Relaxed structures: TiMnFePt

Biaxial strain was applied to TiMnFePt in the (001) plane. Positive strain is tensile. The atoms and the rest of the lattice relaxed, so that the only stress is the imposed one.

TiMnFePt (F-43m), spin-polarized, relaxed in rVV10 (our DFT code):
{"group": "F-43m", "cell": {"a": 6.103}, "sites": [["Fe", "4d", 0.25, 0.25, 0.75], ["Mn", "4b", 0, 0, 0.5], ["Pt", "4c", 0.25, 0.25, 0.25], ["Ti", "4a", 0, 0, 0]]}

TiMnFePt (F-43m), spin-polarized, relaxed in r2SCAN (our DFT code) (doubtful):
{"group": "F-43m", "cell": {"a": 6.081}, "sites": [["Fe", "4c", 0.25, 0.25, 0.25], ["Mn", "4b", 0, 0, 0.5], ["Pt", "4d", 0.25, 0.25, 0.75], ["Ti", "4a", 0, 0, 0]]}

TiMnFePt (F-43m), +0.75% biaxial strain in the (001) plane, spin-polarized, relaxed in PBEsol (VASP):
{"group": "I-4m2", "cell": {"a": 4.265, "c": 5.922}, "sites": [["Fe", "2c", 0, 0.5, 0.25], ["Mn", "2b", 0, 0, 0.5], ["Pt", "2d", 0, 0.5, 0.75], ["Ti", "2a", 0, 0, 0]]}

TiMnFePt (F-43m), +0.75% biaxial strain in the (001) plane, spin-polarized, relaxed in rVV10 (our DFT code):
{"group": "I-4m2", "cell": {"a": 4.348, "c": 6.038}, "sites": [["Fe", "2d", 0, 0.5, 0.75], ["Mn", "2b", 0, 0, 0.5], ["Pt", "2c", 0, 0.5, 0.25], ["Ti", "2a", 0, 0, 0]]}

TiMnFePt (F-43m), +0.75% biaxial strain in the (001) plane, spin-polarized, relaxed in r2SCAN (our DFT code) (doubtful):
{"group": "I-4m2", "cell": {"a": 4.332, "c": 6.021}, "sites": [["Fe", "2d", 0, 0.5, 0.75], ["Mn", "2b", 0, 0, 0.5], ["Pt", "2c", 0, 0.5, 0.25], ["Ti", "2a", 0, 0, 0]]}

TiMnFePt (F-43m), +1.5% biaxial strain in the (001) plane, spin-polarized, relaxed in PBEsol (VASP):
{"group": "I-4m2", "cell": {"a": 4.297, "c": 5.866}, "sites": [["Fe", "2d", 0, 0.5, 0.75], ["Mn", "2b", 0, 0, 0.5], ["Pt", "2c", 0, 0.5, 0.25], ["Ti", "2a", 0, 0, 0]]}

TiMnFePt (F-43m), +1.5% biaxial strain in the (001) plane, spin-polarized, relaxed in rVV10 (our DFT code):
{"group": "I-4m2", "cell": {"a": 4.381, "c": 5.981}, "sites": [["Fe", "2d", 0, 0.5, 0.75], ["Mn", "2b", 0, 0, 0.5], ["Pt", "2c", 0, 0.5, 0.25], ["Ti", "2a", 0, 0, 0]]}

TiMnFePt (F-43m), +1.5% biaxial strain in the (001) plane, spin-polarized, relaxed in r2SCAN (our DFT code) (doubtful):
{"group": "I-4m2", "cell": {"a": 4.365, "c": 5.969}, "sites": [["Fe", "2d", 0, 0.5, 0.75], ["Mn", "2b", 0, 0, 0.5], ["Pt", "2c", 0, 0.5, 0.25], ["Ti", "2a", 0, 0, 0]]}

TiMnFePt (F-43m), +2.25% biaxial strain in the (001) plane, spin-polarized, relaxed in PBEsol (VASP):
{"group": "I-4m2", "cell": {"a": 4.328, "c": 5.817}, "sites": [["Fe", "2d", 0, 0.5, 0.75], ["Mn", "2b", 0, 0, 0.5], ["Pt", "2c", 0, 0.5, 0.25], ["Ti", "2a", 0, 0, 0]]}

TiMnFePt (F-43m), +2.25% biaxial strain in the (001) plane, spin-polarized, relaxed in rVV10 (our DFT code):
{"group": "I-4m2", "cell": {"a": 4.413, "c": 5.931}, "sites": [["Fe", "2d", 0, 0.5, 0.75], ["Mn", "2b", 0, 0, 0.5], ["Pt", "2c", 0, 0.5, 0.25], ["Ti", "2a", 0, 0, 0]]}

TiMnFePt (F-43m), +2.25% biaxial strain in the (001) plane, spin-polarized, relaxed in r2SCAN (our DFT code) (doubtful):
{"group": "I-4m2", "cell": {"a": 4.397, "c": 5.923}, "sites": [["Fe", "2d", 0, 0.5, 0.75], ["Mn", "2b", 0, 0, 0.5], ["Pt", "2c", 0, 0.5, 0.25], ["Ti", "2a", 0, 0, 0]]}

TiMnFePt (F-43m), +2.25% biaxial strain in the (001) plane, other dimensions held, spin-polarized, relaxed in PBEsol (VASP):
{"group": "I-4m2", "cell": {"a": 4.328, "c": 5.987}, "sites": [["Fe", "2d", 0, 0.5, 0.75], ["Mn", "2b", 0, 0, 0.5], ["Pt", "2c", 0, 0.5, 0.25], ["Ti", "2a", 0, 0, 0]]}

TiMnFePt (F-43m), +2.25% biaxial strain in the (001) plane, other dimensions held, spin-polarized, relaxed in rVV10 (our DFT code):
{"group": "I-4m2", "cell": {"a": 4.413, "c": 6.103}, "sites": [["Fe", "2d", 0, 0.5, 0.75], ["Mn", "2b", 0, 0, 0.5], ["Pt", "2c", 0, 0.5, 0.25], ["Ti", "2a", 0, 0, 0]]}

TiMnFePt (F-43m), +2.25% biaxial strain in the (001) plane, other dimensions held, spin-polarized, relaxed in r2SCAN (our DFT code) (doubtful):
{"group": "I-4m2", "cell": {"a": 4.397, "c": 6.081}, "sites": [["Fe", "2d", 0, 0.5, 0.75], ["Mn", "2b", 0, 0, 0.5], ["Pt", "2c", 0, 0.5, 0.25], ["Ti", "2a", 0, 0, 0]]}
